Relaxed structures: CsTlIn2I4

In CsTlIn2I4, one Cs atom in 4 was replaced by K, Rb or Ba. All runs used one cell of 32 atoms, in which the atoms and the lattice relaxed.

CsTlIn2I4 (P2/m), relaxed in HSE06:
{"group": "P2/m", "cell": {"a": 8.894, "b": 5.128, "c": 8.898, "beta": 109.37}, "sites": [["Cs", "1a", 0, 0, 0], ["I", "2m", 0.2602, 0, 0.7433], ["I", "2n", 0.2689, 0.5, 0.2669], ["In", "1e", 0.5, 0.5, 0], ["In", "1g", 0.5, 0, 0.5], ["Tl", "1f", 0, 0.5, 0.5]]}

K substituting for Cs in CsTlIn2I4 (P2/m), 1 in 4, relaxed in r2SCAN:
{"group": "C2/m", "cell": {"a": 17.511, "b": 20.239, "c": 10.152, "beta": 124.97}, "sites": [["Cs", "2b", 0, 0.5, 0], ["Cs", "4g", 0, 0.2513, 0], ["I", "4i", 0.2406, 0, 0.742], ["I", "4i", 0.2477, 0, 0.2435], ["I", "8j", 0.0065, 0.3737, 0.2809], ["I", "8j", 0.0068, 0.1181, 0.7533], ["I", "8j", 0.2401, 0.2503, 0.7405], ["In", "2c", 0, 0, 0.5], ["In", "2d", 0, 0.5, 0.5], ["In", "4h", 0, 0.2477, 0.5], ["In", "8j", 0.2453, 0.1234, 0.9971], ["K", "2a", 0, 0, 0], ["Tl", "8j", 0.2465, 0.1247, 0.4937]]}

K substituting for Cs in CsTlIn2I4 (P2/m), 1 in 4, relaxed in PBEsol:
{"group": "C2/m", "cell": {"a": 17.18, "b": 19.754, "c": 9.94, "beta": 125.34}, "sites": [["Cs", "2b", 0, 0.5, 0], ["Cs", "4g", 0, 0.2506, 0], ["I", "4i", 0.2407, 0, 0.743], ["I", "4i", 0.2497, 0.5, 0.7525], ["I", "8j", 0, 0.3734, 0.2744], ["I", "8j", 0.0023, 0.1187, 0.7459], ["I", "8j", 0.24, 0.2499, 0.7417], ["In", "2c", 0, 0, 0.5], ["In", "2d", 0, 0.5, 0.5], ["In", "4h", 0, 0.2445, 0.5], ["In", "8j", 0.2485, 0.1243, 0.0008], ["K", "2a", 0, 0, 0], ["Tl", "8j", 0.2482, 0.1244, 0.4962]]}

K substituting for Cs in CsTlIn2I4 (P2/m), 1 in 4, relaxed in HSE06:
{"group": "C2/m", "cell": {"a": 17.662, "b": 20.406, "c": 10.218, "beta": 125.1}, "sites": [["Cs", "2b", 0, 0.5, 0], ["Cs", "4g", 0, 0.2508, 0], ["I", "4i", 0.2414, 0, 0.743], ["I", "4i", 0.2479, 0, 0.2444], ["I", "8j", 0.0044, 0.374, 0.2768], ["I", "8j", 0.0054, 0.1187, 0.7513], ["I", "8j", 0.2406, 0.25, 0.7416], ["In", "2c", 0, 0, 0.5], ["In", "2d", 0, 0.5, 0.5], ["In", "4h", 0, 0.2481, 0.5], ["In", "8j", 0.2453, 0.1236, 0.9972], ["K", "2a", 0, 0, 0], ["Tl", "8j", 0.2474, 0.1246, 0.4944]]}

Rb substituting for Cs in CsTlIn2I4 (P2/m), 1 in 4, relaxed in r2SCAN:
{"group": "C2/m", "cell": {"a": 17.589, "b": 20.296, "c": 10.181, "beta": 125.18}, "sites": [["Cs", "2b", 0, 0.5, 0], ["Cs", "4g", 0, 0.2508, 0], ["I", "4i", 0.2408, 0, 0.7423], ["I", "4i", 0.2472, 0.5, 0.7505], ["I", "8j", 0.0027, 0.3743, 0.2749], ["I", "8j", 0.0042, 0.1212, 0.7437], ["I", "8j", 0.2405, 0.2502, 0.7412], ["In", "2c", 0, 0, 0.5], ["In", "2d", 0, 0.5, 0.5], ["In", "4h", 0, 0.2485, 0.5], ["In", "8j", 0.2473, 0.1242, 0.9986], ["Rb", "2a", 0, 0, 0], ["Tl", "8j", 0.2482, 0.1248, 0.4966]]}

Rb substituting for Cs in CsTlIn2I4 (P2/m), 1 in 4, relaxed in PBEsol:
{"group": "C2/m", "cell": {"a": 17.216, "b": 19.804, "c": 9.967, "beta": 125.35}, "sites": [["Cs", "2b", 0, 0.5, 0], ["Cs", "4g", 0, 0.2504, 0], ["I", "4i", 0.2407, 0, 0.7385], ["I", "4i", 0.2456, 0.5, 0.743], ["I", "8j", 0.0003, 0.3742, 0.2727], ["I", "8j", 0.0021, 0.1216, 0.2646], ["I", "8j", 0.2403, 0.2499, 0.7385], ["In", "2c", 0, 0, 0.5], ["In", "2d", 0, 0.5, 0.5], ["In", "4h", 0, 0.247, 0.5], ["In", "8j", 0.2492, 0.1246, 0.4979], ["Rb", "2a", 0, 0, 0], ["Tl", "8j", 0.249, 0.1247, 0.0002]]}

Rb substituting for Cs in CsTlIn2I4 (P2/m), 1 in 4, relaxed in HSE06:
{"group": "C2/m", "cell": {"a": 17.715, "b": 20.458, "c": 10.244, "beta": 125.19}, "sites": [["Cs", "2b", 0, 0.5, 0], ["Cs", "4g", 0, 0.2506, 0], ["I", "4i", 0.2414, 0, 0.7429], ["I", "4i", 0.2474, 0.5, 0.7508], ["I", "8j", 0.0034, 0.3744, 0.2739], ["I", "8j", 0.005, 0.1216, 0.7447], ["I", "8j", 0.241, 0.25, 0.7421], ["In", "2c", 0, 0, 0.5], ["In", "2d", 0, 0.5, 0.5], ["In", "4h", 0, 0.249, 0.5], ["In", "8j", 0.247, 0.1242, 0.9976], ["Rb", "2a", 0, 0, 0], ["Tl", "8j", 0.2487, 0.1248, 0.4966]]}

Ba substituting for Cs in CsTlIn2I4 (P2/m), 1 in 4, relaxed in r2SCAN:
{"group": "C2/m", "cell": {"a": 17.406, "b": 20.741, "c": 9.969, "beta": 124.27}, "sites": [["Ba", "2a", 0, 0, 0], ["Cs", "2b", 0, 0.5, 0], ["Cs", "4g", 0, 0.2519, 0], ["I", "4i", 0.2404, 0, 0.7417], ["I", "4i", 0.2431, 0, 0.2416], ["I", "8j", 0.0004, 0.3737, 0.7246], ["I", "8j", 0.001, 0.1157, 0.7528], ["I", "8j", 0.2396, 0.2512, 0.7419], ["In", "2c", 0, 0, 0.5], ["In", "2d", 0, 0.5, 0.5], ["In", "4h", 0, 0.251, 0.5], ["In", "8j", 0.2493, 0.3739, 0.0015], ["Tl", "8j", 0.2497, 0.3743, 0.4973]]}

Ba substituting for Cs in CsTlIn2I4 (P2/m), 1 in 4, relaxed in PBEsol:
{"group": "C2/m", "cell": {"a": 17.031, "b": 20.169, "c": 9.765, "beta": 124.44}, "sites": [["Ba", "2a", 0, 0, 0], ["Cs", "2b", 0, 0.5, 0], ["Cs", "4g", 0, 0.2522, 0], ["I", "4i", 0.2402, 0, 0.7418], ["I", "4i", 0.2451, 0, 0.2433], ["I", "8j", 0.0009, 0.3733, 0.7241], ["I", "8j", 0.0014, 0.1164, 0.7504], ["I", "8j", 0.2395, 0.2507, 0.7422], ["In", "2c", 0, 0, 0.5], ["In", "2d", 0, 0.5, 0.5], ["In", "4h", 0, 0.2474, 0.5], ["In", "8j", 0.2486, 0.374, 0.0002], ["Tl", "8j", 0.249, 0.3743, 0.4975]]}

Ba substituting for Cs in CsTlIn2I4 (P2/m), 1 in 4, relaxed in HSE06:
{"group": "C2/m", "cell": {"a": 17.552, "b": 20.872, "c": 10.048, "beta": 124.37}, "sites": [["Ba", "2a", 0, 0, 0], ["Cs", "2b", 0, 0.5, 0], ["Cs", "4g", 0, 0.2518, 0], ["I", "4i", 0.2406, 0, 0.2385], ["I", "4i", 0.241, 0, 0.7418], ["I", "8j", 0.0003, 0.3741, 0.7261], ["I", "8j", 0.0012, 0.1151, 0.755], ["I", "8j", 0.2398, 0.251, 0.7424], ["In", "2c", 0, 0, 0.5], ["In", "2d", 0, 0.5, 0.5], ["In", "4h", 0, 0.2527, 0.5], ["In", "8j", 0.2498, 0.3743, 0.0014], ["Tl", "8j", 0.2499, 0.1256, 0.5019]]}
